Relaxed structures: Rh8Pt

Films of Rh8Pt were cut with (100) or (110) faces. Each has the bulk's composition, and bare surfaces. Indices refer to the conventional cell of the ordered crystal (I4/mmm). On the cubic axes of the simpler crystal in which Rh and Pt aren't told apart, (100) is of the type {110} and (110) is of the type {100}. The in-plane lattice was held at the bulk's, and all atoms relaxed.

Rh8Pt (I4/mmm), relaxed in PBEsol:
{"group": "I4/mmm", "cell": {"a": 8.053, "c": 3.794}, "sites": [["Pt", "2a", 0, 0, 0], ["Rh", "8h", 0.1686, 0.1686, 0.5], ["Rh", "8i", 0, 0.3353, 0]]}

The (100) surface of Rh8Pt (I4/mmm), 8.1 Å film, relaxed in r2SCAN:
18
Lattice="8.0969 0 0 0 3.8131 0 0 0 19.7418" pbc="T T F"
Rh 0 0 6.644
Rh 2.651 0 6.629
Rh 5.446 0 6.629
Rh 1.337 1.907 7.843
Pt 4.048 1.907 7.815
Rh 6.76 1.907 7.843
Rh 0 0 9.176
Rh 2.684 0 9.2
Rh 5.413 0 9.2
Rh 1.364 1.907 10.542
Rh 6.733 1.907 10.542
Rh 4.048 1.907 10.566
Pt 0 0 11.927
Rh 2.711 0 11.899
Rh 5.385 0 11.899
Rh 1.397 1.907 13.112
Rh 4.048 1.907 13.097
Rh 6.7 1.907 13.112

The (100) surface of Rh8Pt (I4/mmm), 8.1 Å film, relaxed in PBEsol:
18
Lattice="8.0528 0 0 0 3.7936 0 0 0 19.7418" pbc="T T F"
Rh 2.641 0 6.64
Rh 5.411 0 6.64
Rh 0 0 6.656
Pt 4.026 1.897 7.824
Rh 1.329 1.897 7.854
Rh 6.723 1.897 7.854
Rh 0 0 9.188
Rh 2.671 0 9.21
Rh 5.382 0 9.21
Rh 1.355 1.897 10.532
Rh 6.697 1.897 10.532
Rh 4.026 1.897 10.554
Pt 0 0 11.918
Rh 2.697 0 11.888
Rh 5.356 0 11.888
Rh 1.385 1.897 13.102
Rh 4.026 1.897 13.086
Rh 6.668 1.897 13.102

The (110) surface of Rh8Pt (I4/mmm), 11.4 Å film, relaxed in r2SCAN:
18
Lattice="3.8131 0 0 -1.9066 5.7254 0 0 0 22.5344" pbc="T T F"
Rh 0 0 6.562
Rh 1.907 1.922 6.568
Rh 0 3.804 6.568
Pt 1.907 0 8.413
Rh 0 1.928 8.395
Rh 1.907 3.798 8.395
Rh 0 0 10.331
Rh 1.907 1.925 10.313
Rh 0 3.8 10.313
Rh 1.907 0 12.204
Rh 0 1.925 12.221
Rh 1.907 3.8 12.221
Pt 0 0 14.122
Rh 1.907 1.928 14.14
Rh 0 3.798 14.14
Rh 1.907 0 15.972
Rh 0 1.922 15.967
Rh 1.907 3.804 15.967

The (110) surface of Rh8Pt (I4/mmm), 11.4 Å film, relaxed in PBEsol:
18
Lattice="3.7936 0 0 -1.8968 5.6942 0 0 0 22.5344" pbc="T T F"
Rh 0 0 6.586
Rh 1.897 1.911 6.592
Rh 0 3.783 6.592
Pt 1.897 0 8.426
Rh 0 1.916 8.41
Rh 1.897 3.778 8.41
Rh 0 0 10.335
Rh 1.897 1.913 10.32
Rh 0 3.781 10.32
Rh 1.897 0 12.199
Rh 0 1.913 12.215
Rh 1.897 3.781 12.215
Pt 0 0 14.109
Rh 1.897 1.916 14.124
Rh 0 3.778 14.124
Rh 1.897 0 15.948
Rh 0 1.911 15.942
Rh 1.897 3.783 15.942
